Relaxed structures: In4NP3

In In4NP3, every In atom was replaced by B, Al or Ga. Each began in the structure of In4NP3, and the atoms and the lattice relaxed within its symmetry.

In4NP3 (P3m1), relaxed in LDA (GPAW):
{"group": "P3m1", "cell": {"a": 3.957, "c": 13.015}, "sites": [["In", "1b", "1/3", "2/3", 0.5238], ["In", "1b", "1/3", "2/3", 0.9931], ["In", "1c", "2/3", "1/3", 0.2583], ["In", "1c", "2/3", "1/3", 0.7278], ["N", "1b", "1/3", "2/3", 0.6883], ["P", "1b", "1/3", "2/3", 0.1861], ["P", "1c", "2/3", "1/3", 0.4509], ["P", "1c", "2/3", "1/3", 0.9217]]}

In4NP3 (P3m1), relaxed in vdW-DF3-opt2 (Quantum ESPRESSO):
{"group": "P3m1", "cell": {"a": 4.027, "c": 13.246}, "sites": [["In", "1b", "1/3", "2/3", 0.5235], ["In", "1b", "1/3", "2/3", 0.9933], ["In", "1c", "2/3", "1/3", 0.2583], ["In", "1c", "2/3", "1/3", 0.728], ["N", "1b", "1/3", "2/3", 0.6879], ["P", "1b", "1/3", "2/3", 0.1862], ["P", "1c", "2/3", "1/3", 0.4508], ["P", "1c", "2/3", "1/3", 0.922]]}

In4NP3 (P3m1), relaxed in r2SCAN+rVV10 (our DFT code):
{"group": "P3m1", "cell": {"a": 4.003, "c": 13.157}, "sites": [["In", "1b", "1/3", "2/3", 0.5238], ["In", "1b", "1/3", "2/3", 0.993], ["In", "1c", "2/3", "1/3", 0.2583], ["In", "1c", "2/3", "1/3", 0.7278], ["N", "1b", "1/3", "2/3", 0.6883], ["P", "1b", "1/3", "2/3", 0.1861], ["P", "1c", "2/3", "1/3", 0.451], ["P", "1c", "2/3", "1/3", 0.9217]]}

B4NP3 (P3m1), unstable to distortion according to a learned potential, relaxed in PBEsol (our DFT code):
{"group": "P3m1", "cell": {"a": 3.048, "c": 10.112}, "sites": [["B", "1b", "1/3", "2/3", 0.5236], ["B", "1b", "1/3", "2/3", 0.9942], ["B", "1c", "2/3", "1/3", 0.2566], ["B", "1c", "2/3", "1/3", 0.7309], ["N", "1b", "1/3", "2/3", 0.6816], ["P", "1b", "1/3", "2/3", 0.1879], ["P", "1c", "2/3", "1/3", 0.4497], ["P", "1c", "2/3", "1/3", 0.9255]]}

B4NP3 (P3m1), unstable to distortion according to a learned potential, relaxed in LDA (GPAW):
{"group": "P3m1", "cell": {"a": 3.028, "c": 10.054}, "sites": [["B", "1b", "1/3", "2/3", 0.5239], ["B", "1b", "1/3", "2/3", 0.9942], ["B", "1c", "2/3", "1/3", 0.2567], ["B", "1c", "2/3", "1/3", 0.7308], ["N", "1b", "1/3", "2/3", 0.6816], ["P", "1b", "1/3", "2/3", 0.1879], ["P", "1c", "2/3", "1/3", 0.4497], ["P", "1c", "2/3", "1/3", 0.9253]]}

B4NP3 (P3m1), unstable to distortion according to a learned potential, relaxed in vdW-DF3-opt2 (Quantum ESPRESSO):
{"group": "P3m1", "cell": {"a": 3.063, "c": 10.15}, "sites": [["B", "1b", "1/3", "2/3", 0.5231], ["B", "1b", "1/3", "2/3", 0.9941], ["B", "1c", "2/3", "1/3", 0.2564], ["B", "1c", "2/3", "1/3", 0.7315], ["N", "1b", "1/3", "2/3", 0.6814], ["P", "1b", "1/3", "2/3", 0.188], ["P", "1c", "2/3", "1/3", 0.4498], ["P", "1c", "2/3", "1/3", 0.9256]]}

B4NP3 (P3m1), unstable to distortion according to a learned potential, relaxed in r2SCAN+rVV10 (our DFT code):
{"group": "P3m1", "cell": {"a": 3.058, "c": 10.129}, "sites": [["B", "1b", "1/3", "2/3", 0.523], ["B", "1b", "1/3", "2/3", 0.994], ["B", "1c", "2/3", "1/3", 0.2563], ["B", "1c", "2/3", "1/3", 0.7318], ["N", "1b", "1/3", "2/3", 0.6813], ["P", "1b", "1/3", "2/3", 0.1881], ["P", "1c", "2/3", "1/3", 0.4497], ["P", "1c", "2/3", "1/3", 0.9258]]}

Al4NP3 (P3m1), relaxed in PBEsol (our DFT code):
{"group": "P3m1", "cell": {"a": 3.681, "c": 12.095}, "sites": [["Al", "1b", "1/3", "2/3", 0.5308], ["Al", "1b", "1/3", "2/3", 0.9907], ["Al", "1c", "2/3", "1/3", 0.2597], ["Al", "1c", "2/3", "1/3", 0.7226], ["N", "1b", "1/3", "2/3", 0.6865], ["P", "1b", "1/3", "2/3", 0.1865], ["P", "1c", "2/3", "1/3", 0.4554], ["P", "1c", "2/3", "1/3", 0.9179]]}

Al4NP3 (P3m1), relaxed in LDA (GPAW):
{"group": "P3m1", "cell": {"a": 3.656, "c": 12.03}, "sites": [["Al", "1b", "1/3", "2/3", 0.5307], ["Al", "1b", "1/3", "2/3", 0.9908], ["Al", "1c", "2/3", "1/3", 0.2597], ["Al", "1c", "2/3", "1/3", 0.7228], ["N", "1b", "1/3", "2/3", 0.6864], ["P", "1b", "1/3", "2/3", 0.1865], ["P", "1c", "2/3", "1/3", 0.4552], ["P", "1c", "2/3", "1/3", 0.9178]]}

Al4NP3 (P3m1), relaxed in vdW-DF3-opt2 (Quantum ESPRESSO):
{"group": "P3m1", "cell": {"a": 3.694, "c": 12.145}, "sites": [["Al", "1b", "1/3", "2/3", 0.53], ["Al", "1b", "1/3", "2/3", 0.9911], ["Al", "1c", "2/3", "1/3", 0.2595], ["Al", "1c", "2/3", "1/3", 0.7236], ["N", "1b", "1/3", "2/3", 0.6859], ["P", "1b", "1/3", "2/3", 0.1866], ["P", "1c", "2/3", "1/3", 0.4548], ["P", "1c", "2/3", "1/3", 0.9186]]}

Al4NP3 (P3m1), relaxed in r2SCAN+rVV10 (our DFT code):
{"group": "P3m1", "cell": {"a": 3.681, "c": 12.086}, "sites": [["Al", "1b", "1/3", "2/3", 0.5305], ["Al", "1b", "1/3", "2/3", 0.9908], ["Al", "1c", "2/3", "1/3", 0.2595], ["Al", "1c", "2/3", "1/3", 0.7232], ["N", "1b", "1/3", "2/3", 0.6858], ["P", "1b", "1/3", "2/3", 0.1867], ["P", "1c", "2/3", "1/3", 0.4552], ["P", "1c", "2/3", "1/3", 0.9183]]}

Ga4NP3 (P3m1), relaxed in vdW-DF3-opt2 (Quantum ESPRESSO):
{"group": "P3m1", "cell": {"a": 3.708, "c": 12.2}, "sites": [["Ga", "1b", "1/3", "2/3", 0.524], ["Ga", "1b", "1/3", "2/3", 0.9933], ["Ga", "1c", "2/3", "1/3", 0.258], ["Ga", "1c", "2/3", "1/3", 0.7284], ["N", "1b", "1/3", "2/3", 0.6856], ["P", "1b", "1/3", "2/3", 0.1868], ["P", "1c", "2/3", "1/3", 0.451], ["P", "1c", "2/3", "1/3", 0.9228]]}

Ga4NP3 (P3m1), relaxed in r2SCAN+rVV10 (our DFT code):
{"group": "P3m1", "cell": {"a": 3.685, "c": 12.119}, "sites": [["Ga", "1b", "1/3", "2/3", 0.5246], ["Ga", "1b", "1/3", "2/3", 0.9931], ["Ga", "1c", "2/3", "1/3", 0.258], ["Ga", "1c", "2/3", "1/3", 0.7282], ["N", "1b", "1/3", "2/3", 0.6858], ["P", "1b", "1/3", "2/3", 0.1867], ["P", "1c", "2/3", "1/3", 0.4512], ["P", "1c", "2/3", "1/3", 0.9224]]}
